Relaxed structures: MgCd2ZnS4

The amount of Cl in MgCd2ZnS4 was varied, by putting it in place of one S atom (next to 3 Cd and 1 Zn) in cells of 32, 16 and 8 atoms. In each cell the atoms and the lattice relaxed.

MgCd2ZnS4 (Pm), relaxed in r2SCAN+D4:
{"group": "Pm", "cell": {"a": 6.577, "b": 4.008, "c": 6.964, "beta": 90.05}, "sites": [["Cd", "1a", 0.004, 0, 0.6624], ["Cd", "1b", 0.0064, 0.5, 0.1711], ["Mg", "1b", 0.4986, 0.5, 0.8328], ["S", "1a", 0.3884, 0, 0.6563], ["S", "1a", 0.8529, 0, 0.3322], ["S", "1b", 0.3913, 0.5, 0.1758], ["S", "1b", 0.868, 0.5, 0.8354], ["Zn", "1a", 0.4984, 0, 0.334]]}

Cl substituting for S (next to 3 Cd and 1 Zn) in MgCd2ZnS4 (Pm), 6.25% Cl, relaxed in r2SCAN:
32
Lattice="-6.6955 0 -6.9925 6.6941 0 -6.9909 6.6948 -8.074 0.0008" pbc="T T T"
S 2.583 -2.028 -12.76
S -0.971 0 -11.668
Zn 3.338 -4.026 -11.634
Cd 6.743 -4.067 -9.35
Cd 0.048 -4.007 -9.351
S 2.596 -4.034 -9.383
S -4.063 0 -9.397
Cd 0.03 0 -9.352
S 2.592 0 -9.382
Mg 10.054 -6.051 -8.168
Mg 3.348 -6.047 -8.158
Mg -3.347 -2.026 -8.159
Mg 3.359 -2.023 -8.169
S 5.805 -2.031 -8.177
S 5.795 -6.073 -8.131
S -0.9 -2.001 -8.132
Cd 6.835 -5.939 -5.857
Cd 0.14 -2.135 -5.858
S 9.355 -6.058 -5.757
Cd 0.003 -6.03 -5.803
S 2.583 -6.046 -5.768
S 2.66 -2.016 -5.758
Cd 6.697 -2.044 -5.802
S 5.69 -4.066 -4.652
S -1.005 -4.008 -4.653
Zn -3.621 0 -4.676
Cl -1.056 0 -4.665
Zn 3.378 0 -4.662
Zn 3.339 -4.047 -4.643
S 2.597 -4.04 -2.391
Cd 0.121 0 -2.224
S 5.805 -6.043 -1.185

Cl substituting for S (next to 3 Cd and 1 Zn) in MgCd2ZnS4 (Pm), 6.25% Cl, relaxed in PBEsol:
32
Lattice="-6.6322 0 -6.962 6.6309 0 -6.9606 6.6316 -8.0235 0.0007" pbc="T T T"
S 2.561 -2.017 -12.697
Zn 3.302 -4.001 -11.587
S -0.961 0 -11.619
S 2.565 -4.008 -9.356
S -4.035 0 -9.37
S 2.569 0 -9.352
Cd 0.044 -3.98 -9.31
Cd 6.675 -4.044 -9.31
Cd 0.035 0 -9.323
Mg 3.307 -6.01 -8.124
S 5.754 -6.041 -8.097
Mg 9.949 -6.011 -8.127
Mg -3.325 -2.013 -8.124
S -0.877 -1.983 -8.098
Mg 3.318 -2.012 -8.128
S 5.763 -2.025 -8.133
Cd 0.008 -5.996 -5.774
Cd 6.763 -5.893 -5.834
Cd 0.131 -2.131 -5.835
Cd 6.639 -2.028 -5.773
S 2.562 -6.007 -5.736
S 9.258 -6.019 -5.721
S 2.627 -2.004 -5.722
Zn -3.569 0 -4.658
S -0.99 -3.99 -4.63
Zn 3.303 -4.022 -4.626
S 5.642 -4.034 -4.629
Cl -1.025 0 -4.643
Zn 3.338 0 -4.645
S 2.565 -4.015 -2.395
Cd 0.111 0 -2.204
S 5.764 -5.998 -1.172

Cl substituting for S (next to 3 Cd and 1 Zn) in MgCd2ZnS4 (Pm), 6.25% Cl, relaxed in r2SCAN+D4:
32
Lattice="-6.6772 0 -6.9614 6.675 0 -6.9591 6.6761 -8.0357 0.0011" pbc="T T T"
S 2.57 -2.022 -12.704
Zn 3.329 -4.007 -11.582
S -0.964 0 -11.616
S -4.046 0 -9.356
Cd 0.05 -3.986 -9.309
S 2.588 -4.014 -9.34
Cd 6.726 -4.05 -9.307
Cd 0.029 0 -9.306
S 2.58 0 -9.337
Mg 3.338 -6.018 -8.12
S 5.776 -6.043 -8.088
Mg 10.026 -6.023 -8.13
Mg -3.339 -2.018 -8.121
S -0.901 -1.993 -8.089
Mg 3.35 -2.013 -8.131
S 5.786 -2.019 -8.145
Cd 0.001 -5.996 -5.781
Cd 6.822 -5.926 -5.821
Cd 0.146 -2.11 -5.822
Cd 6.677 -2.04 -5.78
S 2.571 -6.014 -5.744
S 9.335 -6.03 -5.73
S 2.659 -2.005 -5.731
Zn -3.619 0 -4.656
S 5.673 -4.052 -4.631
S -1.003 -3.984 -4.633
Zn 3.33 -4.029 -4.622
Cl -1.077 0 -4.645
Zn 3.377 0 -4.641
S 2.589 -4.022 -2.38
Cd 0.126 0 -2.23
S 5.788 -6.017 -1.185

Cl substituting for S (next to 3 Cd and 1 Zn) in MgCd2ZnS4 (Pm), 12.5% Cl, relaxed in r2SCAN:
16
Lattice="-6.8425 4.0014 -0.0033 6.8425 4.0014 0.0033 -0.0035 -4.0014 -6.943" pbc="T T T"
Cd 0.108 -1.985 -5.776
Cd 0.108 1.985 -5.776
S -4.163 2.024 -5.739
S 2.679 1.977 -5.735
S -0.99 4.001 -4.665
Zn -3.728 0 -4.617
Cl -1.305 0 -4.584
Zn 3.486 0 -4.621
S -4.091 4.001 -2.378
Cd 0.205 0 -2.324
Cd 0.008 4.001 -2.337
S 2.579 4.001 -2.344
Mg -3.354 1.982 -1.169
S -0.896 1.965 -1.159
Mg 3.489 2.019 -1.166
S -0.896 6.037 -1.159

Cl substituting for S (next to 3 Cd and 1 Zn) in MgCd2ZnS4 (Pm), 12.5% Cl, relaxed in PBEsol:
16
Lattice="-6.711 4.0234 -0.0049 6.711 4.0234 0.0049 -0.005 -4.0234 -6.9471" pbc="T T T"
Cd 0.094 -2.091 -5.809
Cd 0.094 2.091 -5.809
S -4.085 2.028 -5.721
S 2.626 1.995 -5.716
Zn -3.604 0 -4.641
Cl -1.104 0 -4.62
Zn 3.365 0 -4.629
S -0.992 4.023 -4.631
S -4.079 4.023 -2.394
S 2.59 4.023 -2.369
Cd 0.059 4.023 -2.347
Cd 0.125 0 -2.237
Mg -3.338 2.012 -1.165
S -0.884 2.02 -1.166
Mg 3.373 2.012 -1.16
S -0.884 6.027 -1.166

Cl substituting for S (next to 3 Cd and 1 Zn) in MgCd2ZnS4 (Pm), 12.5% Cl, relaxed in r2SCAN+D4:
16
Lattice="-6.8405 3.9695 -0.0067 6.8405 3.9695 0.0067 -0.0069 -3.9695 -6.8922" pbc="T T T"
Cd 0.111 -1.935 -5.722
Cd 0.111 1.935 -5.722
S -4.17 2.017 -5.701
S 2.671 1.953 -5.695
Zn -3.764 0 -4.582
Cl -1.369 0 -4.551
Zn 3.506 0 -4.586
S -0.977 3.969 -4.639
Cd 0.235 0 -2.353
S -4.065 3.969 -2.359
Cd -0.009 3.969 -2.309
S 2.554 3.969 -2.316
Mg -3.339 1.959 -1.161
Mg 3.501 2.01 -1.154
S -0.891 1.93 -1.147
S -0.891 6.009 -1.147

Cl substituting for S (next to 3 Cd and 1 Zn) in MgCd2ZnS4 (Pm), 25% Cl, relaxed in r2SCAN:
8
Lattice="0 -3.9269 0 -7.2392 0 0.079 0.0808 0 -6.6547" pbc="T T T"
S -4.366 -1.963 -5.573
Cd -6.978 -1.963 -5.235
Cl -1.509 0 -4.463
Zn -3.898 0 -4.421
Cd -6.953 0 -2.21
S -4.355 0 -2.177
Mg -3.32 -1.963 -1.127
S -0.818 -1.963 -1.06

Cl substituting for S (next to 3 Cd and 1 Zn) in MgCd2ZnS4 (Pm), 25% Cl, relaxed in PBEsol:
8
Lattice="0 -3.914 0 -7.1734 0 0.0743 0.0762 0 -6.6101" pbc="T T T"
S -4.341 -1.957 -5.528
Cd -6.919 -1.957 -5.209
Zn -3.865 0 -4.391
Cl -1.484 0 -4.435
Cd -6.896 0 -2.199
S -4.335 0 -2.162
Mg -3.287 -1.957 -1.122
S -0.791 -1.957 -1.059

Cl substituting for S (next to 3 Cd and 1 Zn) in MgCd2ZnS4 (Pm), 25% Cl, relaxed in r2SCAN+D4:
8
Lattice="0 -3.9045 0 -7.2272 0 0.0803 0.0823 0 -6.6046" pbc="T T T"
S -4.372 -1.952 -5.537
Cd -6.967 -1.952 -5.172
Zn -3.9 0 -4.388
Cl -1.519 0 -4.443
Cd -6.931 0 -2.203
S -4.341 0 -2.152
Mg -3.298 -1.952 -1.116
S -0.809 -1.952 -1.047
